Relaxed structures: SiTe2

A uniaxial stress strained SiTe2 along [1-100]. Positive strain is tensile. The atoms and the rest of the lattice relaxed, so that the only stress is the imposed one.

SiTe2 (P-3m1), relaxed in r2SCAN+D3(BJ) (our DFT code):
{"group": "P-3m1", "cell": {"a": 3.779, "c": 6.733}, "sites": [["Si", "1a", 0, 0, 0], ["Te", "2d", "1/3", "2/3", 0.2385]]}

SiTe2 (P-3m1), relaxed in rVV10 (Quantum ESPRESSO):
{"group": "P-3m1", "cell": {"a": 3.852, "c": 6.708}, "sites": [["Si", "1a", 0, 0, 0], ["Te", "2d", "1/3", "2/3", 0.2483]]}

SiTe2 (P-3m1), relaxed in LDA (our DFT code):
{"group": "P-3m1", "cell": {"a": 3.719, "c": 6.535}, "sites": [["Si", "1a", 0, 0, 0], ["Te", "2d", "1/3", "2/3", 0.2488]]}

SiTe2 (P-3m1), relaxed in HSE06+D3(BJ) (our DFT code):
{"group": "P-3m1", "cell": {"a": 3.709, "c": 6.378}, "sites": [["Si", "1a", 0, 0, 0], ["Te", "2d", "1/3", "2/3", 0.2502]]}

SiTe2 (P-3m1), -2.4% uniaxial strain along [1-100], relaxed in r2SCAN+D3(BJ) (our DFT code):
{"group": "C2/m", "cell": {"a": 6.388, "b": 3.842, "c": 6.759, "beta": 90.58}, "sites": [["Si", "2a", 0, 0, 0], ["Te", "4i", 0.1647, 0.5, 0.238]]}

SiTe2 (P-3m1), -2.4% uniaxial strain along [1-100], relaxed in rVV10 (Quantum ESPRESSO):
{"group": "C2/m", "cell": {"a": 6.511, "b": 3.91, "c": 6.737, "beta": 91.08}, "sites": [["Si", "2a", 0, 0, 0], ["Te", "4i", 0.1675, 0.5, 0.2474]]}

SiTe2 (P-3m1), -2.4% uniaxial strain along [1-100], relaxed in LDA (our DFT code):
{"group": "C2/m", "cell": {"a": 6.287, "b": 3.785, "c": 6.556, "beta": 91.01}, "sites": [["Si", "2a", 0, 0, 0], ["Te", "4i", 0.1661, 0.5, 0.2479]]}

SiTe2 (P-3m1), -2.4% uniaxial strain along [1-100], relaxed in r2SCAN+D4 (VASP):
{"group": "C2/m", "cell": {"a": 6.398, "b": 3.85, "c": 6.823, "beta": 90.51}, "sites": [["Si", "2a", 0, 0, 0], ["Te", "4i", 0.1642, 0.5, 0.2361]]}

SiTe2 (P-3m1), -2.4% uniaxial strain along [1-100], relaxed in HSE06+D3(BJ) (our DFT code):
{"group": "C2/m", "cell": {"a": 6.27, "b": 3.763, "c": 6.405, "beta": 90.78}, "sites": [["Si", "2a", 0, 0, 0], ["Te", "4i", 0.1645, 0.5, 0.25]]}

SiTe2 (P-3m1), -1.2% uniaxial strain along [1-100], relaxed in r2SCAN+D3(BJ) (our DFT code):
{"group": "C2/m", "cell": {"a": 6.467, "b": 3.807, "c": 6.745, "beta": 90.14}, "sites": [["Si", "2a", 0, 0, 0], ["Te", "4i", 0.1654, 0.5, 0.2383]]}

SiTe2 (P-3m1), -1.2% uniaxial strain along [1-100], relaxed in rVV10 (Quantum ESPRESSO):
{"group": "C2/m", "cell": {"a": 6.591, "b": 3.875, "c": 6.725, "beta": 90.51}, "sites": [["Si", "2a", 0, 0, 0], ["Te", "4i", 0.1671, 0.5, 0.248]]}

SiTe2 (P-3m1), -1.2% uniaxial strain along [1-100], relaxed in LDA (our DFT code):
{"group": "C2/m", "cell": {"a": 6.364, "b": 3.746, "c": 6.549, "beta": 90.43}, "sites": [["Si", "2a", 0, 0, 0], ["Te", "4i", 0.1663, 0.5, 0.2485]]}

SiTe2 (P-3m1), -1.2% uniaxial strain along [1-100], relaxed in r2SCAN+D4 (VASP):
{"group": "C2/m", "cell": {"a": 6.477, "b": 3.815, "c": 6.806, "beta": 90.11}, "sites": [["Si", "2a", 0, 0, 0], ["Te", "4i", 0.1652, 0.5, 0.2365]]}

SiTe2 (P-3m1), -1.2% uniaxial strain along [1-100], relaxed in HSE06+D3(BJ) (our DFT code):
{"group": "C2/m", "cell": {"a": 6.348, "b": 3.733, "c": 6.386, "beta": 90.43}, "sites": [["Si", "2a", 0, 0, 0], ["Te", "4i", 0.1662, 0.5, 0.2504]]}

SiTe2 (P-3m1), +1.2% uniaxial strain along [1-100], relaxed in r2SCAN+D3(BJ) (our DFT code):
{"group": "C2/m", "cell": {"a": 6.624, "b": 3.753, "c": 6.722, "beta": 90.21}, "sites": [["Si", "2a", 0, 0, 0], ["Te", "4i", 0.1672, 0.5, 0.7614]]}

SiTe2 (P-3m1), +1.2% uniaxial strain along [1-100], relaxed in rVV10 (Quantum ESPRESSO):
{"group": "C2/m", "cell": {"a": 6.751, "b": 3.83, "c": 6.686, "beta": 90.34}, "sites": [["Si", "2a", 0, 0, 0], ["Te", "4i", 0.1666, 0.5, 0.7516]]}

SiTe2 (P-3m1), +1.2% uniaxial strain along [1-100], relaxed in LDA (our DFT code):
{"group": "C2/m", "cell": {"a": 6.518, "b": 3.696, "c": 6.518, "beta": 90.29}, "sites": [["Si", "2a", 0, 0, 0], ["Te", "4i", 0.1672, 0.5, 0.7511]]}

SiTe2 (P-3m1), +1.2% uniaxial strain along [1-100], relaxed in r2SCAN+D4 (VASP):
{"group": "C2/m", "cell": {"a": 6.634, "b": 3.758, "c": 6.787, "beta": 90.17}, "sites": [["Si", "2a", 0, 0, 0], ["Te", "4i", 0.1673, 0.5, 0.7634]]}

SiTe2 (P-3m1), +1.2% uniaxial strain along [1-100], relaxed in HSE06+D3(BJ) (our DFT code):
{"group": "C2/m", "cell": {"a": 6.502, "b": 3.685, "c": 6.367, "beta": 90.43}, "sites": [["Si", "2a", 0, 0, 0], ["Te", "4i", 0.1668, 0.5, 0.7499]]}

SiTe2 (P-3m1), +2.4% uniaxial strain along [1-100], relaxed in r2SCAN+D3(BJ) (our DFT code):
{"group": "C2/m", "cell": {"a": 6.702, "b": 3.73, "c": 6.711, "beta": 90.34}, "sites": [["Si", "2a", 0, 0, 0], ["Te", "4i", 0.1676, 0.5, 0.7614]]}

SiTe2 (P-3m1), +2.4% uniaxial strain along [1-100], relaxed in rVV10 (Quantum ESPRESSO):
{"group": "C2/m", "cell": {"a": 6.831, "b": 3.809, "c": 6.653, "beta": 90.69}, "sites": [["Si", "2a", 0, 0, 0], ["Te", "4i", 0.1664, 0.5, 0.751]]}

SiTe2 (P-3m1), +2.4% uniaxial strain along [1-100], relaxed in LDA (our DFT code):
{"group": "C2/m", "cell": {"a": 6.596, "b": 3.672, "c": 6.495, "beta": 90.51}, "sites": [["Si", "2a", 0, 0, 0], ["Te", "4i", 0.1677, 0.5, 0.7509]]}

SiTe2 (P-3m1), +2.4% uniaxial strain along [1-100], relaxed in r2SCAN+D4 (VASP):
{"group": "C2/m", "cell": {"a": 6.713, "b": 3.734, "c": 6.777, "beta": 90.31}, "sites": [["Si", "2a", 0, 0, 0], ["Te", "4i", 0.1678, 0.5, 0.7634]]}

SiTe2 (P-3m1), +2.4% uniaxial strain along [1-100], relaxed in HSE06+D3(BJ) (our DFT code):
{"group": "C2/m", "cell": {"a": 6.579, "b": 3.666, "c": 6.357, "beta": 90.81}, "sites": [["Si", "2a", 0, 0, 0], ["Te", "4i", 0.1667, 0.5, 0.7501]]}

SiTe2 (P-3m1), +2.4% uniaxial strain along [1-100], other dimensions held, relaxed in r2SCAN+D3(BJ) (our DFT code):
{"group": "C2/m", "cell": {"a": 6.702, "b": 3.779, "c": 6.733, "beta": 90.0}, "sites": [["Si", "2a", 0, 0, 0], ["Te", "4i", 0.1681, 0.5, 0.7629]]}

SiTe2 (P-3m1), +2.4% uniaxial strain along [1-100], other dimensions held, relaxed in rVV10 (Quantum ESPRESSO):
{"group": "C2/m", "cell": {"a": 6.831, "b": 3.851, "c": 6.709, "beta": 90.0}, "sites": [["Si", "2a", 0, 0, 0], ["Te", "4i", 0.1681, 0.5, 0.7535]]}

SiTe2 (P-3m1), +2.4% uniaxial strain along [1-100], other dimensions held, relaxed in LDA (our DFT code):
{"group": "C2/m", "cell": {"a": 6.596, "b": 3.719, "c": 6.537, "beta": 90.0}, "sites": [["Si", "2a", 0, 0, 0], ["Te", "4i", 0.1686, 0.5, 0.7534]]}

SiTe2 (P-3m1), +2.4% uniaxial strain along [1-100], other dimensions held, relaxed in r2SCAN+D4 (VASP):
{"group": "C2/m", "cell": {"a": 6.713, "b": 3.785, "c": 6.798, "beta": 90.0}, "sites": [["Si", "2a", 0, 0, 0], ["Te", "4i", 0.1681, 0.5, 0.7649]]}

SiTe2 (P-3m1), +2.4% uniaxial strain along [1-100], other dimensions held, relaxed in HSE06+D3(BJ) (our DFT code):
{"group": "C2/m", "cell": {"a": 6.579, "b": 3.709, "c": 6.377, "beta": 90.0}, "sites": [["Si", "2a", 0, 0, 0], ["Te", "4i", 0.1684, 0.5, 0.7517]]}
